Relaxed structures: Zr3CN

Biaxial strain was applied to Zr3CN in the (0001) plane. Positive strain is tensile. The atoms and the rest of the lattice relaxed, so that the only stress is the imposed one.

Zr3CN (R3c), relaxed in PBEsol (VASP):
{"group": "R3c", "cell": {"a": 5.656, "c": 15.802}, "sites": [["C", "6a", 0, 0, 0.1608], ["N", "6a", 0, 0, 0.3388], ["Zr", "18b", 0.0112, 0.3402, 0.4168]]}

Zr3CN (R3c), +1% biaxial strain in the (0001) plane, relaxed in PBEsol (VASP):
{"group": "R3c", "cell": {"a": 5.713, "c": 15.699}, "sites": [["C", "6a", 0, 0, 0.1604], ["N", "6a", 0, 0, 0.3393], ["Zr", "18b", 0.0118, 0.3407, 0.4167]]}

Zr3CN (R3c), +2% biaxial strain in the (0001) plane, relaxed in PBEsol (VASP):
{"group": "R3c", "cell": {"a": 5.769, "c": 15.6}, "sites": [["C", "6a", 0, 0, 0.16], ["N", "6a", 0, 0, 0.3398], ["Zr", "18b", 0.0125, 0.3413, 0.4167]]}

Zr3CN (R3c), +3% biaxial strain in the (0001) plane, relaxed in PBEsol (VASP):
{"group": "R3c", "cell": {"a": 5.826, "c": 15.502}, "sites": [["C", "6a", 0, 0, 0.3403], ["N", "6a", 0, 0, 0.1596], ["Zr", "18b", 0.0047, 0.325, 0.25]]}

Zr3CN (R3c), +3% biaxial strain in the (0001) plane, other dimensions held, relaxed in PBEsol (VASP):
{"group": "R3c", "cell": {"a": 5.826, "c": 15.803}, "sites": [["C", "6a", 0, 0, 0.3399], ["N", "6a", 0, 0, 0.16], ["Zr", "18b", 0.0044, 0.3241, 0.25]]}
